Relaxed structures: Ga5AlP3Sb3

One point defect at a time was put into Ga5AlP3Sb3: P-on-Ga antisite (site 1 of 5); Ga vacancy (site 4 of 5); Ga-on-Sb antisite (site 3 of 3). The perfect cell has 24 atoms. Its lattice was held, and the atoms relaxed.

Ga5AlP3Sb3 (Pmm2), relaxed in r2SCAN:
{"group": "Pmm2", "cell": {"a": 4.101, "b": 4.105, "c": 17.36}, "sites": [["Al", "1a", 0, 0, 0.3607], ["Ga", "1a", 0, 0, 0.6578], ["Ga", "1a", 0, 0, 0.9908], ["Ga", "1d", 0.5, 0.5, 0.175], ["Ga", "1d", 0.5, 0.5, 0.5098], ["Ga", "1d", 0.5, 0.5, 0.8065], ["P", "1b", 0, 0.5, 0.5838], ["P", "1c", 0.5, 0, 0.4348], ["P", "1c", 0.5, 0, 0.732], ["Sb", "1b", 0, 0.5, 0.267], ["Sb", "1b", 0, 0.5, 0.8989], ["Sb", "1c", 0.5, 0, 0.0829]]}

Ga5AlP3Sb3 (Pmm2), relaxed in PBEsol:
{"group": "Pmm2", "cell": {"a": 4.091, "b": 4.093, "c": 17.295}, "sites": [["Al", "1c", 0.5, 0, 0.3612], ["Ga", "1b", 0, 0.5, 0.1751], ["Ga", "1b", 0, 0.5, 0.51], ["Ga", "1b", 0, 0.5, 0.806], ["Ga", "1c", 0.5, 0, 0.6577], ["Ga", "1c", 0.5, 0, 0.9906], ["P", "1a", 0, 0, 0.4353], ["P", "1a", 0, 0, 0.7318], ["P", "1d", 0.5, 0.5, 0.5839], ["Sb", "1a", 0, 0, 0.0828], ["Sb", "1d", 0.5, 0.5, 0.2671], ["Sb", "1d", 0.5, 0.5, 0.8986]]}

A neutral P-on-Ga antisite (site 1 of 5) in Ga5AlP3Sb3 (Pmm2), 24-atom cell, relaxed in r2SCAN:
24
Lattice="-4.1045 4.1013 0 4.1045 4.1013 0 0 -4.1013 -17.3595" pbc="T T T"
Ga 0 0 -17.183
P 0 4.101 -17.184
Sb -2.034 0 -15.537
Sb 2.034 0 -15.537
Ga -2.052 2.051 -13.923
Ga 2.052 2.051 -13.923
P 0 -2.058 -12.664
P 0 2.058 -12.664
Ga 0 0 -11.392
Ga 0 4.101 -11.373
P -2.046 0 -10.125
P 2.046 0 -10.125
Ga -2.052 2.051 -8.862
Ga 2.052 2.051 -8.862
P 0 2.057 -7.572
P 0 6.145 -7.572
Al 0 0 -6.326
Al 0 4.101 -6.298
Sb -2.062 4.101 -4.684
Sb 2.062 4.101 -4.684
Ga -2.052 2.051 -3.096
Ga 2.052 2.051 -3.096
Sb 0 2.088 -1.496
Sb 0 6.115 -1.496

A neutral P-on-Ga antisite (site 1 of 5) in Ga5AlP3Sb3 (Pmm2), 24-atom cell, relaxed in PBEsol:
24
Lattice="-4.0926 4.0906 0 4.0926 4.0906 0 0 -4.0906 -17.2953" pbc="T T T"
Ga 0 0 -17.109
P 0 4.091 -17.127
Sb -2.038 0 -15.481
Sb 2.038 0 -15.481
Ga -2.046 2.045 -13.866
Ga 2.046 2.045 -13.866
P 0 -2.052 -12.615
P 0 2.052 -12.615
Ga 0 0 -11.349
Ga 0 4.091 -11.33
P -2.039 0 -10.089
P 2.039 0 -10.089
Ga -2.046 2.045 -8.834
Ga 2.046 2.045 -8.834
P 0 2.052 -7.552
P 0 6.129 -7.552
Al 0 0 -6.311
Al 0 4.091 -6.283
Sb -2.056 4.091 -4.666
Sb 2.056 4.091 -4.666
Ga -2.046 2.045 -3.082
Ga 2.046 2.045 -3.082
Sb 0 2.082 -1.481
Sb 0 6.1 -1.481

A neutral Ga vacancy (site 4 of 5) in Ga5AlP3Sb3 (Pmm2), 24-atom cell, spin-polarized, relaxed in r2SCAN:
23
Lattice="-4.1045 4.1013 0 4.1045 4.1013 0 0 -4.1013 -17.3595" pbc="T T T"
Ga 0 0 -17.181
Ga 0 4.101 -17.181
Sb -2.052 -0.009 -15.588
Sb 2.052 0.009 -15.588
Ga -2.052 2.051 -13.938
Ga 2.052 2.051 -13.911
P 0.01 -2.051 -12.664
P -0.01 2.051 -12.664
Ga 0 0 -11.314
Ga 0 4.101 -11.314
P -2.052 -0.055 -10.097
P 2.052 0.055 -10.097
Ga 2.052 2.051 -8.859
P 0.072 2.051 -7.583
P -0.072 6.152 -7.583
Al 0 0 -6.406
Al 0 4.101 -6.406
Sb -2.052 4.089 -4.682
Sb 2.052 4.114 -4.682
Ga -2.052 2.051 -3.066
Ga 2.052 2.051 -3.099
Sb 0.008 2.051 -1.459
Sb -0.008 6.152 -1.459

A neutral Ga vacancy (site 4 of 5) in Ga5AlP3Sb3 (Pmm2), 24-atom cell, spin-polarized, relaxed in PBEsol (doubtful):
23
Lattice="-4.0926 4.0906 0 4.0926 4.0906 0 0 -4.0906 -17.2953" pbc="T T T"
Ga 0 0 -17.114
Ga 0 4.091 -17.114
Sb -2.046 0.002 -15.503
Sb 2.046 -0.002 -15.503
Ga -2.046 2.045 -13.818
Ga 2.046 2.045 -13.826
P -0.006 -2.045 -12.552
P 0.006 2.045 -12.552
Ga 0 0 -11.191
Ga 0 4.091 -11.191
P -2.046 0.012 -9.95
P 2.046 -0.012 -9.95
Ga 2.046 2.045 -8.798
P -0.036 2.045 -7.681
P 0.036 6.136 -7.681
Al 0 0 -6.479
Al 0 4.091 -6.479
Sb -2.046 4.107 -4.729
Sb 2.046 4.074 -4.729
Ga -2.046 2.045 -3.132
Ga 2.046 2.045 -3.101
Sb -0.01 2.045 -1.473
Sb 0.01 6.136 -1.473

A neutral Ga-on-Sb antisite (site 3 of 3) in Ga5AlP3Sb3 (Pmm2), 24-atom cell, relaxed in r2SCAN:
24
Lattice="-4.1045 4.1013 0 4.1045 4.1013 0 0 -4.1013 -17.3595" pbc="T T T"
Ga 0 0.125 -17.239
Ga 0 3.977 -17.239
Sb -2.052 0 -15.635
Sb 2.052 0 -15.635
Ga -2.064 2.051 -14.002
Ga 2.064 2.051 -14.002
P 0 -2.051 -12.705
P 0 2.051 -12.716
Ga 0 0.005 -11.419
Ga 0 4.096 -11.419
P -2.052 0 -10.134
P 2.052 0 -10.134
Ga -2.057 2.051 -8.847
Ga 2.057 2.051 -8.847
P 0 2.051 -7.553
P 0 6.152 -7.54
Al 0 0.011 -6.259
Al 0 4.09 -6.259
Sb -2.052 4.101 -4.606
Sb 2.052 4.101 -4.606
Ga -2.181 2.051 -3
Ga 2.181 2.051 -3
Sb 0 2.051 -1.439
Ga 0 6.152 -1.436

A neutral Ga-on-Sb antisite (site 3 of 3) in Ga5AlP3Sb3 (Pmm2), 24-atom cell, relaxed in PBEsol:
24
Lattice="-4.0926 4.0906 0 4.0926 4.0906 0 0 -4.0906 -17.2953" pbc="T T T"
Ga 0 0.125 -17.179
Ga 0 3.966 -17.179
Sb -2.046 0 -15.576
Sb 2.046 0 -15.576
Ga -2.057 2.045 -13.945
Ga 2.057 2.045 -13.945
P 0 -2.045 -12.656
P 0 2.045 -12.667
Ga 0 0.005 -11.376
Ga 0 4.086 -11.376
P -2.046 0 -10.097
P 2.046 0 -10.097
Ga -2.051 2.045 -8.817
Ga 2.051 2.045 -8.817
P 0 2.045 -7.531
P 0 6.136 -7.517
Al 0 0.011 -6.24
Al 0 4.08 -6.24
Sb -2.046 4.091 -4.587
Sb 2.046 4.091 -4.587
Ga -2.176 2.045 -2.983
Ga 2.176 2.045 -2.983
Sb 0 2.045 -1.433
Ga 0 6.136 -1.43
